Ag2Hg4InGaSe8 (Pm)

Ag2Hg4InGaSe8 was modelled from AgHg2InSe4 (I-42m) by rearranging the Ag and Hg atoms into a pattern of space group Ama2, then replacing 50% of the In by Ga in an ordered pattern.

Structure relaxed by r2SCAN in the program VASP. Relaxed separately: PBEsol (VASP) and the machine-learned potential PET-OMat-S.

Computing times, on virtual CPUs of a shared Intel Xeon server
Method | k-points | One run
r2SCAN (VASP) | 4×4×3 | not given
r2SCAN (GPAW) | 4×4×3 | 32 min on 8 CPUs
PBEsol (VASP) | 4×4×3 | not given
MS0 (VASP) | 4×4×3 | not given
B1WC (VASP) | 2×2×2 | not given
HSE06 (VASP) | 2×2×2 | not given
PET-OMat-S | n/a | under 1 s on 1 CPU
One run is the wall time to compute the 16-atom cell from scratch, at fixed geometry with those k-points, plus any analysis of its bands, orbitals and charges, which differs between methods.

The crystal is monoclinic (Pm). Its primitive cell in extended XYZ format, in Å:
16
Lattice="-3.0506 3.0506 6.1086 3.0258 -3.0258 6.0838 6.052 6.052 0" pbc="T T T"
Se 1.335 -1.335 4.615
Se 1.458 4.594 4.583
Se 1.61 1.485 1.54
Se 4.612 4.692 7.541
Se -1.472 1.472 4.751
Se 4.579 1.473 4.485
Se 1.36 1.44 7.541
Se 4.567 4.442 1.54
Hg 2.844 -2.844 6.129
Hg 3.096 2.956 6.072
Hg 6.108 3.076 9.076
Hg 2.976 -0.056 9.076
Ga -0.001 0.001 6.1
In 6.002 0.05 6.07
Ag 0.005 2.941 9.198
Ag 3.111 6.047 9.198

In has 4 Se at 2.56 to 2.64 Å; Ga has 4 Se at 2.40 to 2.48 Å; Ag has 4 Se at 2.60 to 2.65 Å.

Method | Formation energy (eV/atom) | Volume per atom (Å³) | Bulk modulus (GPa)
r2SCAN | −0.376 | 28.02 | n/a
PBEsol | −0.285 | 27.35 | n/a
PET-OMat-S | −0.308 | 29.06 | 43

It has no band gap in r2SCAN.

At 0 K, PET-OMat-S finds no imaginary vibration at the zone centre.